Relaxed structures: TiHfSSe3

Hydrostatic pressure was applied to TiHfSSe3. The atoms and the lattice relaxed at each pressure.

TiHfSSe3 (P3m1), at 0.5 GPa, relaxed in r2SCAN+rVV10:
{"group": "P3m1", "cell": {"a": 3.615, "c": 12.005}, "sites": [["Hf", "1b", "1/3", "2/3", 0.4918], ["S", "1a", 0, 0, 0.3735], ["Se", "1a", 0, 0, 0.8782], ["Se", "1c", "2/3", "1/3", 0.1263], ["Se", "1c", "2/3", "1/3", 0.628], ["Ti", "1b", "1/3", "2/3", 0.0022]]}

TiHfSSe3 (P3m1), at 0.5 GPa, relaxed in rVV10:
{"group": "P3m1", "cell": {"a": 3.652, "c": 12.012}, "sites": [["Hf", "1b", "1/3", "2/3", 0.4911], ["S", "1a", 0, 0, 0.3717], ["Se", "1a", 0, 0, 0.876], ["Se", "1c", "2/3", "1/3", 0.1287], ["Se", "1c", "2/3", "1/3", 0.6301], ["Ti", "1b", "1/3", "2/3", 0.0023]]}

TiHfSSe3 (P3m1), at 1 GPa, relaxed in r2SCAN+rVV10:
{"group": "P3m1", "cell": {"a": 3.607, "c": 11.902}, "sites": [["Hf", "1b", "1/3", "2/3", 0.4918], ["S", "1a", 0, 0, 0.3723], ["Se", "1a", 0, 0, 0.877], ["Se", "1c", "2/3", "1/3", 0.1274], ["Se", "1c", "2/3", "1/3", 0.6293], ["Ti", "1b", "1/3", "2/3", 0.0022]]}

TiHfSSe3 (P3m1), at 1 GPa, relaxed in rVV10:
{"group": "P3m1", "cell": {"a": 3.643, "c": 11.919}, "sites": [["Hf", "1b", "1/3", "2/3", 0.4912], ["S", "1a", 0, 0, 0.3706], ["Se", "1a", 0, 0, 0.8749], ["Se", "1c", "2/3", "1/3", 0.1296], ["Se", "1c", "2/3", "1/3", 0.6314], ["Ti", "1b", "1/3", "2/3", 0.0023]]}

TiHfSSe3 (P3m1), at 1.5 GPa, relaxed in r2SCAN+rVV10:
{"group": "P3m1", "cell": {"a": 3.599, "c": 11.813}, "sites": [["Hf", "1b", "1/3", "2/3", 0.4918], ["S", "1a", 0, 0, 0.3712], ["Se", "1a", 0, 0, 0.876], ["Se", "1c", "2/3", "1/3", 0.1285], ["Se", "1c", "2/3", "1/3", 0.6303], ["Ti", "1b", "1/3", "2/3", 0.0022]]}

TiHfSSe3 (P3m1), at 1.5 GPa, relaxed in rVV10:
{"group": "P3m1", "cell": {"a": 3.634, "c": 11.836}, "sites": [["Hf", "1b", "1/3", "2/3", 0.4912], ["S", "1a", 0, 0, 0.3695], ["Se", "1a", 0, 0, 0.874], ["Se", "1c", "2/3", "1/3", 0.1306], ["Se", "1c", "2/3", "1/3", 0.6324], ["Ti", "1b", "1/3", "2/3", 0.0023]]}
